Crystal record: CoAg3Cu2 (P3m1)

The starting structure is that of Ag (Fm-3m), with 1/6 of the Ag replaced by Co and 1/3 of the Ag replaced by Cu in one ordered arrangement.

r2SCAN: meta-GGA DFT (our DFT code), gave the structure
HSE06: hybrid DFT (our DFT code), at the r2SCAN geometry
PBEsol: plane-wave DFT (our DFT code), relaxed for itself

Computing times, on virtual CPUs of a shared AMD EPYC server
Method | k-points | One run
r2SCAN (our DFT code) | 17×17×3 | 88 s on 2 CPUs
r2SCAN (VASP) | 17×17×3 | not given
PBEsol (our DFT code) | 17×17×3 | 91 s on 1 CPU
r2SCAN (our DFT code, second run) | 17×17×3 | 75 s on 1 CPU
HSE06 (our DFT code) | 16×16×3 | 68 s on 16 CPUs
PBEsol+DMFT (w2dynamics) | 14×14×2 | not given
One run is the wall time to compute the 6-atom cell from scratch, at fixed geometry with those k-points, plus any analysis of its bands, orbitals and charges, which differs between methods. DMFT's k-points and times are for primitive cells, which can have fewer atoms, and one run covers its bands and all the iterations of its loop.

r2SCAN tends to overstate a metal's moments. HSE06 tends to make a metal's bands too wide and its moments too large, so a GGA is often nearer to measurement. Bulk CoAg3Cu2 was computed with parallel spins. At its relaxed geometry under PBEsol, the lower of two antiparallel starts ends within 15 meV per magnetic atom, so the true order is left open. That test may not hold for r2SCAN, which finds much larger moments.

Method | Formation energy (eV/atom) | Spin moment per atom (μB) | Volume per atom (Å³) | Bulk modulus (GPa)
r2SCAN | 0.214 | 0.33 | 14.48 | n/a
HSE06 | n/a | 0.32 | n/a | n/a
PBEsol | 0.214 | 0.27 | 14.01 | 145

It has no band gap in r2SCAN. It has none in HSE06 either. Local-orbital LDA in the program CP2K disagrees on the spin moment per atom, giving 0.00 μB. Dynamical mean-field theory (PBEsol+DMFT in w2dynamics; U = 7.3 eV and J = 0.88 eV on Co d) describes the paramagnet at 600 K. Such results depend on U and J. The paramagnet is a metal whose quasiparticles are damped, so its mass enhancement is rough. It has a mass enhancement of 5.2 and unscreened d moments of up to 1.6 μB.

At 0 K, PBEsol finds no imaginary vibration at the zone centre. In r2SCAN it is unstable against its elements.

data_CoAg3Cu2
_symmetry_space_group_name_H-M 'P3m1'
_symmetry_Int_Tables_number 156
_cell_length_a 2.738
_cell_length_b 2.738
_cell_length_c 13.387
_cell_angle_alpha 90
_cell_angle_beta 90
_cell_angle_gamma 120
loop_
_atom_site_label
_atom_site_fract_x
_atom_site_fract_y
_atom_site_fract_z
Co1 0 0 0.4857
Cu1 0 0 0.0068
Cu2 0.6667 0.3333 0.3393
Ag1 0.3333 0.6667 0.1723
Ag2 0.3333 0.6667 0.6544
Ag3 0.6667 0.3333 0.8415